Relaxed structures: YPd6Ga

In YPd6Ga, every Ga atom was replaced by Al, Si or Zn. Each began in the structure of YPd6Ga, and the atoms and the lattice relaxed within its symmetry.

YPd6Ga (P4/mmm), relaxed in PBEsol (our DFT code):
{"group": "P4/mmm", "cell": {"a": 4.005, "c": 7.761}, "sites": [["Ga", "1b", 0, 0, 0.5], ["Pd", "1c", 0.5, 0.5, 0], ["Pd", "1d", 0.5, 0.5, 0.5], ["Pd", "4i", 0, 0.5, 0.2676], ["Y", "1a", 0, 0, 0]]}

YPd6Ga (P4/mmm), relaxed in AM05 (VASP):
{"group": "P4/mmm", "cell": {"a": 4.001, "c": 7.751}, "sites": [["Ga", "1b", 0, 0, 0.5], ["Pd", "1c", 0.5, 0.5, 0], ["Pd", "1d", 0.5, 0.5, 0.5], ["Pd", "4i", 0, 0.5, 0.2678], ["Y", "1a", 0, 0, 0]]}

YPd6Al (P4/mmm), relaxed in AM05 (VASP):
{"group": "P4/mmm", "cell": {"a": 3.994, "c": 7.746}, "sites": [["Al", "1b", 0, 0, 0.5], ["Pd", "1c", 0.5, 0.5, 0], ["Pd", "1d", 0.5, 0.5, 0.5], ["Pd", "4i", 0, 0.5, 0.2688], ["Y", "1a", 0, 0, 0]]}

YPd6Si (P4/mmm), unstable to distortion according to a learned potential, relaxed in PBEsol (our DFT code):
{"group": "P4/mmm", "cell": {"a": 4.002, "c": 7.659}, "sites": [["Pd", "1c", 0.5, 0.5, 0], ["Pd", "1d", 0.5, 0.5, 0.5], ["Pd", "4i", 0, 0.5, 0.2736], ["Si", "1b", 0, 0, 0.5], ["Y", "1a", 0, 0, 0]]}

YPd6Si (P4/mmm), unstable to distortion according to a learned potential, relaxed in AM05 (VASP):
{"group": "P4/mmm", "cell": {"a": 3.997, "c": 7.642}, "sites": [["Pd", "1c", 0.5, 0.5, 0], ["Pd", "1d", 0.5, 0.5, 0.5], ["Pd", "4i", 0, 0.5, 0.2741], ["Si", "1b", 0, 0, 0.5], ["Y", "1a", 0, 0, 0]]}

YPd6Zn (P4/mmm), relaxed in PBEsol (our DFT code):
{"group": "P4/mmm", "cell": {"a": 3.993, "c": 7.773}, "sites": [["Pd", "1c", 0.5, 0.5, 0], ["Pd", "1d", 0.5, 0.5, 0.5], ["Pd", "4i", 0, 0.5, 0.2665], ["Y", "1a", 0, 0, 0], ["Zn", "1b", 0, 0, 0.5]]}

YPd6Zn (P4/mmm), relaxed in AM05 (VASP):
{"group": "P4/mmm", "cell": {"a": 3.99, "c": 7.767}, "sites": [["Pd", "1c", 0.5, 0.5, 0], ["Pd", "1d", 0.5, 0.5, 0.5], ["Pd", "4i", 0, 0.5, 0.2664], ["Y", "1a", 0, 0, 0], ["Zn", "1b", 0, 0, 0.5]]}
